Sn2Hg2Se2TeS (Pmm2)

Sn2Hg2Se2TeS was derived from SnGeSeTe (Pm; itself made from GeTe by substitution) by replacing Ge by Hg, then making a 1 + 1 superlattice of Te and S (010) planes (on the ordered crystal's own axes).

Structure relaxed by PBEsol in the program VASP. Relaxed separately: the machine-learned potential PET-MAD-S 1.6.

Computing times, on virtual CPUs of a shared server
Method | k-points | One run
PBEsol (VASP) | 9×9×3 | 4.9 min on 1 CPU
r2SCAN+D3(BJ) (VASP) | 9×9×3 | 8.7 min on 1 CPU
PET-MAD-S 1.6 | n/a | under 1 s on 1 CPU
One run is the wall time to compute the 8-atom cell from scratch, at fixed geometry with those k-points, plus any analysis of its bands, orbitals and charges, which differs between methods.

A machine-learned potential finds that this structure, once disturbed, distorts and gains at least 36 meV per atom. The density of states is a broadened average over interpolated bands, and can be 20% or more from the value at the Fermi level itself. The formation energy's elemental references include the S8 molecule.

The crystal is orthorhombic (Pmm2). Its primitive cell in POSCAR format:
Sn2Hg2Se2TeS
1.0
4.1538 0 0
0 4.207 0
0 0 11.5361
Hg Se Sn S Te
2 2 2 1 1
Direct
0 0.997 0.0181
0 0.997 0.4924
0.5 0.5232 0.0066
0.5 0.5232 0.5039
0.5 0.4964 0.2552
0.5 0.5284 0.7552
0 0.0714 0.2552
0 0.0314 0.7552

At 0 K, PET-MAD-S 1.6 finds almost no stiffness against one strain.

Method | Formation energy (eV/atom) | Volume per atom (Å³) | Density of states within 0.4 eV of E_F (states/eV per atom)
PBEsol | −0.225 | 25.20 | 0.25
PET-MAD-S 1.6 | −0.225 | 26.66 | n/a

It has no band gap in PBEsol.